Crystal record: Rb5RhSeO2 (P4/mmm)

The starting structure is a calculated one, made by putting other elements into a structure from the Materials Project or the Crystallography Open Database and relaxing it with the learned potential PET-OMat.

How was it computed?
Structure relaxed by r2SCAN in the program VASP. Also run on that structure: the hybrid HSE06 (VASP). Relaxed separately: PBEsol (VASP).

Computing times, on virtual CPUs of a shared Intel Xeon server
Method | k-points | One run
r2SCAN (VASP) | 5×5×3 | 5.4 min on 2 CPUs
PBEsol (VASP) | 5×5×3 | 3.3 min on 2 CPUs
r2SCAN+SOC (VASP) | 5×5×3 | 2.6 min on 16 CPUs
HSE06 (VASP) | 3×3×2 | 3.5 min on 16 CPUs
DD-r2SCANH (VASP) | 3×3×2 | 4.2 min on 16 CPUs
One run is the wall time to compute the 9-atom cell from scratch, at fixed geometry with those k-points, plus any analysis of its bands, orbitals and charges, which differs between methods. One run of DD-r2SCANH (VASP) leaves out the run for its permittivity.

Bulk Rb5RhSeO2 was computed with parallel spins. At its relaxed geometry under PBEsol, one antiparallel start ends within 15 meV per magnetic atom, so the true order is left open.

Where are the atoms?
The crystal is tetragonal (P4/mmm). Its primitive cell in extended XYZ format, in Å:
9
Lattice="5.6039 0 0 0 5.6039 0 0 0 9.2785" pbc="T T T"
O 0 0 2.758
O 0 0 6.52
Se 2.802 2.802 0
Rb 0 0 0
Rb 0 2.802 2.438
Rb 0 2.802 6.841
Rb 2.802 0 2.438
Rb 2.802 0 6.841
Rh 0 0 4.639

What does the calculation predict?
Band gap (eV): r2SCAN gives 1.62, HSE06 gives 2.49, PBEsol gives 0.86
Formation energy (eV/atom): r2SCAN gives −1.147, PBEsol gives −0.959
Spin moment per atom (μB): r2SCAN gives 0.22, HSE06 gives 0.22, PBEsol gives 0.22
Volume per atom (Å³): r2SCAN gives 32.38, PBEsol gives 31.56

In r2SCAN the valence edge is mainly Rh d and O p. The hybrid DD-r2SCANH in the program VASP disagrees on the band gap, giving 3.54 eV. mBJ in the program VASP has no result, as it failed a test of convergence. PBEsol+DMFT in the program w2dynamics has no result, as its self-consistent loop didn't settle.

What is known of its stability?
At 0 K, PBEsol finds no imaginary vibration at the zone centre, though the machine-learned potential SevenNet-l3i5+D3(BJ) finds it unstable, with imaginary vibration in a supercell of 36 atoms (down to 25i cm⁻¹).